Relaxed structures: LaRu2Cd2B

Biaxial strain was applied to LaRu2Cd2B in the (001) plane. Positive strain is tensile. Indices refer to the conventional cell of the ordered crystal (P4/mmm). The atoms and the rest of the lattice relaxed, so that the only stress is the imposed one.

LaRu2Cd2B (P4/mmm), +1.5% biaxial strain in the (001) plane, relaxed in PBEsol:
{"group": "P4/mmm", "cell": {"a": 4.318, "c": 5.855}, "sites": [["B", "1a", 0, 0, 0], ["Cd", "2h", 0.5, 0.5, 0.2718], ["La", "1b", 0, 0, 0.5], ["Ru", "2f", 0, 0.5, 0]]}

LaRu2Cd2B (P4/mmm), +3% biaxial strain in the (001) plane, relaxed in PBEsol:
{"group": "P4/mmm", "cell": {"a": 4.382, "c": 5.782}, "sites": [["B", "1a", 0, 0, 0], ["Cd", "2h", 0.5, 0.5, 0.2693], ["La", "1b", 0, 0, 0.5], ["Ru", "2f", 0, 0.5, 0]]}

LaRu2Cd2B (P4/mmm), +4.5% biaxial strain in the (001) plane, relaxed in PBEsol:
{"group": "P4/mmm", "cell": {"a": 4.446, "c": 5.715}, "sites": [["B", "1a", 0, 0, 0], ["Cd", "2h", 0.5, 0.5, 0.2667], ["La", "1b", 0, 0, 0.5], ["Ru", "2f", 0, 0.5, 0]]}

LaRu2Cd2B (P4/mmm), +4.5% biaxial strain in the (001) plane, other dimensions held, relaxed in PBEsol:
{"group": "P4/mmm", "cell": {"a": 4.446, "c": 5.937}, "sites": [["B", "1a", 0, 0, 0], ["Cd", "2h", 0.5, 0.5, 0.2665], ["La", "1b", 0, 0, 0.5], ["Ru", "2f", 0, 0.5, 0]]}
